Relaxed structures: PtZn

In PtZn, a fraction x of the Zn atoms was replaced by Au. Every composition used one cell of 8 atoms with 4 of these sites, and the atoms and the lattice relaxed.

PtZn (Pmmn), relaxed in r2SCAN (our DFT code):
{"group": "Pmmn", "origin": 2, "cell": {"a": 2.792, "b": 3.882, "c": 5.362}, "sites": [["Pt", "2a", 0.25, 0.25, 0.8411], ["Zn", "2a", 0.25, 0.25, 0.355]]}

PtZn (Pmmn), relaxed in SG4 (VASP):
{"group": "Pmmn", "origin": 2, "cell": {"a": 2.762, "b": 3.859, "c": 5.35}, "sites": [["Pt", "2a", 0.25, 0.25, 0.8468], ["Zn", "2a", 0.25, 0.25, 0.3594]]}

PtZn (Pmmn), relaxed in r2SCAN+SOC (our DFT code):
{"group": "Pmmn", "origin": 2, "cell": {"a": 2.786, "b": 3.88, "c": 5.362}, "sites": [["Pt", "2a", 0.25, 0.25, 0.8427], ["Zn", "2a", 0.25, 0.25, 0.356]]}

PtZn (Pmmn), relaxed in HSE12s (our DFT code):
{"group": "Pmmn", "origin": 2, "cell": {"a": 2.806, "b": 3.887, "c": 5.369}, "sites": [["Pt", "2a", 0.25, 0.25, 0.8432], ["Zn", "2a", 0.25, 0.25, 0.3538]]}

PtZn (Pmmn), relaxed in LDA (SIESTA):
{"group": "Pmmn", "origin": 2, "cell": {"a": 2.744, "b": 3.768, "c": 5.333}, "sites": [["Pt", "2a", 0.25, 0.25, 0.8452], ["Zn", "2a", 0.25, 0.25, 0.364]]}

Pt4Zn3Au (Fmm2), relaxed in PBEsol (our DFT code):
{"group": "Fmm2", "cell": {"a": 5.529, "b": 7.778, "c": 10.945}, "sites": [["Au", "4a", 0, 0, 0.6893], ["Pt", "4a", 0, 0, 0.4216], ["Pt", "4a", 0, 0, 0.9345], ["Pt", "8b", 0.25, 0.25, 0.0684], ["Zn", "4a", 0, 0, 0.179], ["Zn", "8b", 0.25, 0.25, 0.3194]]}

Pt4Zn3Au (Fmm2), relaxed in SG4 (VASP):
{"group": "Fmm2", "cell": {"a": 5.52, "b": 7.776, "c": 10.945}, "sites": [["Au", "4a", 0, 0, 0.6892], ["Pt", "4a", 0, 0, 0.4229], ["Pt", "4a", 0, 0, 0.9347], ["Pt", "8b", 0.25, 0.25, 0.0679], ["Zn", "4a", 0, 0, 0.1797], ["Zn", "8b", 0.25, 0.25, 0.3188]]}

Pt4Zn3Au (Fmm2), relaxed in r2SCAN+SOC (our DFT code):
{"group": "Fmm2", "cell": {"a": 5.559, "b": 7.825, "c": 10.98}, "sites": [["Au", "4a", 0, 0, 0.689], ["Pt", "4a", 0, 0, 0.4202], ["Pt", "4a", 0, 0, 0.9343], ["Pt", "8b", 0.25, 0.25, 0.0689], ["Zn", "4a", 0, 0, 0.1784], ["Zn", "8b", 0.25, 0.25, 0.3201]]}

Pt2ZnAu (C2/c), relaxed in PBEsol (our DFT code):
{"group": "C2/c", "cell": {"a": 5.52, "b": 10.986, "c": 4.825, "beta": 124.16}, "sites": [["Au", "4e", 0, 0.0636, 0.25], ["Pt", "4e", 0, 0.1903, 0.75], ["Pt", "4e", 0, 0.3213, 0.25], ["Zn", "4e", 0, 0.4309, 0.75]]}

Pt2ZnAu (C2/c), relaxed in SG4 (VASP):
{"group": "C2/c", "cell": {"a": 5.513, "b": 11.0, "c": 4.821, "beta": 124.33}, "sites": [["Au", "4e", 0, 0.0634, 0.25], ["Pt", "4e", 0, 0.19, 0.75], ["Pt", "4e", 0, 0.3203, 0.25], ["Zn", "4e", 0, 0.4313, 0.75]]}

Pt2ZnAu (C2/c), relaxed in r2SCAN+SOC (our DFT code):
{"group": "C2/c", "cell": {"a": 5.545, "b": 11.02, "c": 4.853, "beta": 124.0}, "sites": [["Au", "4e", 0, 0.0638, 0.25], ["Pt", "4e", 0, 0.1904, 0.75], ["Pt", "4e", 0, 0.3224, 0.25], ["Zn", "4e", 0, 0.4305, 0.75]]}

Pt2ZnAu (C2/c), relaxed in HSE06 (our DFT code):
{"group": "C2/c", "cell": {"a": 5.538, "b": 11.046, "c": 4.875, "beta": 123.92}, "sites": [["Au", "4e", 0, 0.0639, 0.25], ["Pt", "4e", 0, 0.1898, 0.75], ["Pt", "4e", 0, 0.3216, 0.25], ["Zn", "4e", 0, 0.4288, 0.75]]}

Pt2ZnAu (C2/c), relaxed in HSE12s (our DFT code):
{"group": "C2/c", "cell": {"a": 5.533, "b": 11.033, "c": 4.878, "beta": 123.93}, "sites": [["Au", "4e", 0, 0.064, 0.25], ["Pt", "4e", 0, 0.1895, 0.75], ["Pt", "4e", 0, 0.3216, 0.25], ["Zn", "4e", 0, 0.4281, 0.75]]}

Pt2ZnAu (C2/c), relaxed in LDA (SIESTA):
{"group": "C2/c", "cell": {"a": 5.454, "b": 10.861, "c": 4.804, "beta": 123.87}, "sites": [["Au", "4e", 0, 0.0631, 0.25], ["Pt", "4e", 0, 0.1918, 0.75], ["Pt", "4e", 0, 0.3224, 0.25], ["Zn", "4e", 0, 0.4329, 0.75]]}

Pt4ZnAu3 (Fmm2), relaxed in PBEsol (our DFT code):
{"group": "Fmm2", "cell": {"a": 5.569, "b": 7.893, "c": 11.336}, "sites": [["Au", "4a", 0, 0, 0.3137], ["Au", "8b", 0.25, 0.25, 0.1872], ["Pt", "4a", 0, 0, 0.0572], ["Pt", "4a", 0, 0, 0.5613], ["Pt", "8b", 0.25, 0.25, 0.4368], ["Zn", "4a", 0, 0, 0.8199]]}

Pt4ZnAu3 (Fmm2), relaxed in SG4 (VASP):
{"group": "Fmm2", "cell": {"a": 5.563, "b": 7.89, "c": 11.309}, "sites": [["Au", "4a", 0, 0, 0.3138], ["Au", "8b", 0.25, 0.25, 0.1872], ["Pt", "4a", 0, 0, 0.0573], ["Pt", "4a", 0, 0, 0.5613], ["Pt", "8b", 0.25, 0.25, 0.4371], ["Zn", "4a", 0, 0, 0.819]]}

Pt4ZnAu3 (Fmm2), relaxed in r2SCAN+SOC (our DFT code):
{"group": "Fmm2", "cell": {"a": 5.594, "b": 7.962, "c": 11.378}, "sites": [["Au", "4a", 0, 0, 0.3137], ["Au", "8b", 0.25, 0.25, 0.1871], ["Pt", "4a", 0, 0, 0.0566], ["Pt", "4a", 0, 0, 0.5615], ["Pt", "8b", 0.25, 0.25, 0.4368], ["Zn", "4a", 0, 0, 0.8204]]}

PtAu (Pmmn), relaxed in r2SCAN (our DFT code):
{"group": "Pmmn", "origin": 2, "cell": {"a": 2.838, "b": 4.006, "c": 5.755}, "sites": [["Au", "2a", 0.25, 0.25, 0.3721], ["Pt", "2a", 0.25, 0.25, 0.8835]]}

PtAu (Pmmn), relaxed in PBEsol (our DFT code):
{"group": "Pmmn", "origin": 2, "cell": {"a": 2.82, "b": 3.968, "c": 5.714}, "sites": [["Au", "2a", 0.25, 0.25, 0.3722], ["Pt", "2a", 0.25, 0.25, 0.8825]]}

PtAu (Pmmn), relaxed in SG4 (VASP):
{"group": "Pmmn", "origin": 2, "cell": {"a": 2.816, "b": 3.964, "c": 5.701}, "sites": [["Au", "2a", 0.25, 0.25, 0.3722], ["Pt", "2a", 0.25, 0.25, 0.8824]]}

PtAu (Pmmn), relaxed in r2SCAN+SOC (our DFT code):
{"group": "Pmmn", "origin": 2, "cell": {"a": 2.838, "b": 3.989, "c": 5.756}, "sites": [["Au", "2a", 0.25, 0.25, 0.3718], ["Pt", "2a", 0.25, 0.25, 0.8829]]}

PtAu (Pmmn), relaxed in HSE06 (our DFT code):
{"group": "Pmmn", "origin": 2, "cell": {"a": 2.826, "b": 4.038, "c": 5.712}, "sites": [["Au", "2a", 0.25, 0.25, 0.372], ["Pt", "2a", 0.25, 0.25, 0.8834]]}

PtAu (Pmmn), relaxed in HSE12s (our DFT code):
{"group": "Pmmn", "origin": 2, "cell": {"a": 2.822, "b": 4.038, "c": 5.709}, "sites": [["Au", "2a", 0.25, 0.25, 0.3717], ["Pt", "2a", 0.25, 0.25, 0.8832]]}

PtAu (Pmmn), relaxed in LDA (SIESTA):
{"group": "Pmmn", "origin": 2, "cell": {"a": 2.808, "b": 3.95, "c": 5.67}, "sites": [["Au", "2a", 0.25, 0.25, 0.3731], ["Pt", "2a", 0.25, 0.25, 0.8825]]}
